Magnetic moments of Mn2HgSn2 (Cmce)

The starting structure is that of V2GaSn2 (Cmce), with V replaced by Mn, and Ga replaced by Hg.

Method
VASP relaxed the atoms and the lattice in PBE, with PBE PAW potentials (Mn_pv, Sn_d, Hg), a 520 eV cutoff, Gaussian smearing of 0.1 eV and 5×5×4 k-points along the computed cell's own vectors. The spins are collinear and spin–orbit coupling is left out, so no moment has an orbital part. An atom's moment is the part within a sphere round it, so the atoms' moments needn't add up to the cell's. In a test, such moments on V to Ni lay typically 0.2 to 0.4 μB from measured ordered moments. In a test, a search of spin orders like the one below ended with antiparallel spins for three in four known antiferromagnets, and with parallel ones for seven in eight ferromagnets.

Computing times, on virtual CPUs of a shared server
Method | k-points | Work | Runs | Total CPU time
PBE (VASP) | 5×5×4 | 1 cell of 20 atoms, relaxed | 14 | 23 h
A total includes any relaxation, mostly from another method's geometry, and further runs for band edges, spin states, other properties or references, whose cells and meshes can differ.

The PBE formation energy is against the pure elements, each relaxed by the same method, and has no fitted corrections. In a test on known compounds, such values lay typically 0.05 eV per atom from measured enthalpies, and over 0.18 in one case of ten.

Structure
The crystal is orthorhombic (Cmce). Its 20-atom cell in POSCAR format:
Mn2HgSn2
1.0
2.9074 -10.0508 0
2.9074 10.0508 0
0 0 6.6413
Mn Sn Hg
8 8 4
Direct
0.5899 0.4101 0.4717
0.4101 0.5899 0.5283
0.0899 0.9101 0.0283
0.9198 0.5802 0.75
0.4198 0.0802 0.75
0.5802 0.9198 0.25
0.9101 0.0899 0.9717
0.0802 0.4198 0.25
0.7238 0.2762 0.4281
0.3823 0.6177 0.9379
0.2762 0.7238 0.5719
0.2238 0.7762 0.0719
0.7762 0.2238 0.9281
0.8823 0.1177 0.5621
0.6177 0.3823 0.0621
0.1177 0.8823 0.4379
0.7638 0.7362 0.75
0.7362 0.7638 0.25
0.2362 0.2638 0.25
0.2638 0.2362 0.75

Spin moments in μB, in the same order of atoms:
PBE: 3.30 −3.31 3.30 2.84 2.84 −2.84 −3.31 −2.84 −0.03 0.13 0.03 −0.03 0.03 0.13 −0.13 −0.13 0.00 0.00 0.00 0.00

Results
Net spin moment of the 20-atom cell: PBE gives 0.00 μB
Formation energy: PBE gives 0.146 eV/atom
Volume: PBE gives 19.41 Å³ per atom

In PBE the state given has antiparallel spins that cancel, and no gap or one of under 0.1 eV. Its spins started with sizes of 4 μB on Mn. The crystal was first relaxed from a start with parallel spins, and two other patterns of signs were then tried at that geometry. The lower lay 24 meV per atom of Mn below the first state, so it was relaxed in its turn and is the one given. The first had parallel spins, with a net moment of 22.72 μB for this cell. An order that wasn't tried may lie lower. The relaxation kept the symmetry of the atoms and their starting spins. Any distortions of under 0.02 Å were then averaged out.

As the formation energy is positive, the crystal is unstable against its elements in this method.